Computed properties of HfRhPt (P63/mmc)

This crystal was built from TiRhPt (P63/mmc) by replacing Ti by Hf.

We optimised the atoms and lattice with plane-wave r2SCAN in our DFT code, keeping the symmetry. For comparison we relaxed it with the hybrid HSE06 (our DFT code).

Computing times, on virtual CPUs of a shared AMD EPYC server
Method | k-points | One run
r2SCAN (our DFT code) | 9×9×7 | 49 s on 1 CPU
OFR2 (VASP) | 9×9×7 | not given
revTPSS (VASP) | 9×9×7 | not given
HSE12s (our DFT code) | 7×7×6 | 39 s on 4 CPUs
HSE06 (our DFT code) | 7×7×6 | 35 s on 4 CPUs
One run is the wall time to compute the 6-atom cell from scratch, at fixed geometry with those k-points, plus any analysis of its bands, orbitals and charges, which differs between methods.

The plasma energy is the unscreened one, from the bands' slopes on the Fermi surface, which was sampled on a fine grid of its own, and not on the k-mesh. It is not the plasmon's energy, which is shifted by transitions between bands. Among metals that have been measured, Drude fits to optical data mostly come within 10% of such values for simple and noble metals. They are up to about 40% lower for transition metals and their compounds, and lower still for strongly correlated ones. The mean over directions is a root mean square. Spin-orbit coupling can matter with Hf and Pt: in tests on metals with 5d elements, it lowered the plasma energy by 5% typically and 17% at most. The resistivity is only the part that phonons cause in a perfect, ordered crystal, by the Boltzmann equation with harmonic phonons and no thermal expansion. In tests, half of 74 compounds measured 1.1 to 2 times r2SCAN's value, or 1.2 to 2.1 times PBEsol's, in part from their defects. A quarter measured more, carbides often several times as much, and a few about a third less than was computed. Spin-orbit coupling is left out, and can matter with Hf or Pt: in tests with Ta, W, Re, Ir and Pt, leaving it out put the resistivity 4 to 36% low. The mean over directions is the inverse of the mean conductivity, and is near a polycrystal's value. HSE06 tends to make a metal's bands too wide and its moments too large, so a GGA is often nearer to measurement.

Property | r2SCAN | HSE06
Formation energy (eV/atom) | −0.991 | −1.126
Volume per atom (Å³) | 16.27 | 16.23
Resistivity from phonons at 300 K (mean over directions), in μΩ cm | 44.8 | n/a
Drude plasma energy (mean over directions), in eV | 3.85 | n/a

It has no band gap in r2SCAN. It has none in HSE12s or HSE06 either.

At 0 K, r2SCAN finds no imaginary vibration in a supercell of 192 atoms.

The crystal is hexagonal (P63/mmc). Its primitive cell in extended XYZ format, in Å:
6
Lattice="4.5261 0 0 -2.2631 3.9197 0 0 0 5.5025" pbc="T T T"
Hf 0 2.613 1.376
Hf 2.263 1.307 4.127
Rh 0 2.613 4.127
Rh 2.263 1.307 1.376
Pt 0 0 0
Pt 0 0 2.751